Orthorhombic CoPdGeSi from first principles

CoPdGeSi was built from CoNiGeSi (Pmm2; itself made from NiSi by substitution) by replacing Ni by Pd.

PBE: plane-wave DFT (VASP), gave the structure
PET-OMat-S: machine-learned potential, relaxed for itself

Computing times, on virtual CPUs of a shared server
Method | k-points | One run
PBE (VASP) | 13×12×8 | 1.7 min on 1 CPU
MS2 (VASP) | 13×12×8 | 3.4 min on 2 CPUs
PET-OMat-S | n/a | under 1 s on 1 CPU
One run is the wall time to compute the 4-atom cell from scratch, at fixed geometry with those k-points, plus any analysis of its bands, orbitals and charges, which differs between methods.

The relaxed crystal lies within 0.1 Å of the higher symmetry P4mm. In a test of crystals so near a higher symmetry, about one in twenty had stopped over 1 meV per atom short of its minimum. The density of states is a broadened average over interpolated bands, and can be 20% or more from the value at the Fermi level itself. The orbitals' densities at the program's own Fermi level add up to more than the PBE density of states. Two such values in three are over 10% too low, and some by half. The properties listed below are for a state with no moment on Co. The Fermi velocity is from interpolated bands, which at times puts it 10 to 20% too low.

Property | PBE | PET-OMat-S
Formation energy (eV/atom) | −0.284 | −0.292
Volume per atom (Å³) | 13.70 | 13.70
Bulk modulus (GPa) | n/a | 156
Density of states at E_F (states/eV per atom) | 0.53 | n/a
Mean Fermi velocity (10⁵ m/s) | 3.5 | n/a

It has no band gap in PBE, and the states at the Fermi level are mainly Co d.

At 0 K, PET-OMat-S finds it unstable, with imaginary vibration in a supercell of 32 atoms (down to 27i cm⁻¹).

data_CoPdGeSi
_symmetry_space_group_name_H-M 'Pmm2'
_symmetry_Int_Tables_number 25
_cell_length_a 3.256
_cell_length_b 3.303
_cell_length_c 5.097
_cell_angle_alpha 90
_cell_angle_beta 90
_cell_angle_gamma 90
loop_
_atom_site_label
_atom_site_fract_x
_atom_site_fract_y
_atom_site_fract_z
Si1 0.5 0.5 0.8267
Co1 0 0 0.682
Pd1 0.5 0.5 0.3469
Ge1 0 0 0.1443